Relaxed structures: Hf2W2N5

Films of Hf2W2N5 with (010) faces were cut to different thicknesses. Each has the bulk's composition, and bare surfaces. Indices refer to the conventional cell of the ordered crystal (C2/m). On the tetragonal axes of the simpler crystal in which Hf and W aren't told apart, (010) is of the type {001}. The in-plane lattice was held at the bulk's, and all atoms relaxed.

Hf2W2N5 (C2/m), relaxed in PBEsol (Quantum ESPRESSO):
{"group": "C2/m", "cell": {"a": 9.619, "b": 4.256, "c": 6.811, "beta": 133.72}, "sites": [["Hf", "4i", 0.2091, 0, 0.6109], ["N", "2b", 0, 0.5, 0], ["N", "4i", 0.0909, 0, 0.7965], ["N", "4i", 0.1748, 0.5, 0.5766], ["W", "4i", 0.1094, 0.5, 0.8339]]}

The (010) surface of Hf2W2N5 (C2/m), 4.3 Å film, relaxed in PBEsol (Quantum ESPRESSO):
18
Lattice="6.9534 0.0008 0 -0.1604 6.8092 0 0 0 15.1271" pbc="T T F"
N 0 0 6.336
N 2.771 1.359 6.386
N 4.022 5.451 6.386
Hf 4.88 0.749 6.497
Hf 1.913 6.061 6.497
N 5.721 2.765 6.593
N 1.072 4.045 6.593
W 0.764 1.927 6.727
W 6.029 4.883 6.727
W 2.633 1.478 8.4
W 4.16 5.332 8.4
N 4.629 0.641 8.534
N 2.164 6.169 8.534
Hf 5.47 2.657 8.631
Hf 1.323 4.153 8.631
N 0.625 2.046 8.741
N 6.168 4.764 8.741
N 3.396 3.405 8.791

The (010) surface of Hf2W2N5 (C2/m), 6.4 Å film, relaxed in PBEsol (Quantum ESPRESSO):
27
Lattice="6.9534 0.0008 0 -0.1604 6.8092 0 0 0 17.2542" pbc="T T F"
N 0 0 6.311
N 2.747 1.315 6.486
N 5.742 2.771 6.462
N 1.051 4.039 6.462
N 4.046 5.495 6.486
Hf 4.872 0.776 6.55
Hf 1.921 6.034 6.55
W 0.716 1.901 6.712
W 6.077 4.909 6.712
N 4.72 0.703 8.627
W 2.729 1.519 8.627
N 0.599 1.899 8.627
Hf 5.405 2.821 8.627
N 3.396 3.405 8.627
Hf 1.388 3.989 8.627
N 6.194 4.911 8.627
W 4.064 5.291 8.627
N 2.073 6.107 8.627
W 0.716 1.901 10.542
W 6.077 4.909 10.542
Hf 4.872 0.776 10.704
Hf 1.921 6.034 10.704
N 2.747 1.315 10.768
N 5.742 2.771 10.792
N 1.051 4.039 10.792
N 4.046 5.495 10.768
N 0 0 10.944

The (010) surface of Hf2W2N5 (C2/m), 8.5 Å film, relaxed in PBEsol (Quantum ESPRESSO):
36
Lattice="6.9534 0.0008 0 -0.1604 6.8092 0 0 0 19.3813" pbc="T T F"
N 0 0 6.342
N 2.749 1.331 6.378
N 4.044 5.479 6.378
Hf 4.848 0.804 6.486
N 5.739 2.785 6.519
N 1.054 4.025 6.519
Hf 1.945 6.006 6.486
W 0.778 1.917 6.726
W 6.015 4.893 6.726
N 4.687 0.685 8.523
W 2.682 1.518 8.48
N 3.396 3.405 8.535
W 4.111 5.292 8.48
N 2.106 6.125 8.523
N 0.582 1.988 8.706
Hf 5.42 2.764 8.668
Hf 1.373 4.046 8.668
N 6.211 4.822 8.706
Hf 4.93 0.642 10.713
N 2.814 1.417 10.676
N 3.979 5.393 10.676
Hf 1.863 6.168 10.713
N 0 0 10.846
W 0.715 1.887 10.902
N 5.663 2.721 10.858
N 1.13 4.089 10.858
W 6.078 4.923 10.902
W 2.619 1.488 12.655
W 4.174 5.322 12.655
N 4.611 0.621 12.862
Hf 5.502 2.602 12.896
Hf 1.291 4.208 12.896
N 2.182 6.189 12.862
N 0.648 2.074 13.003
N 3.396 3.405 13.039
N 6.145 4.736 13.003
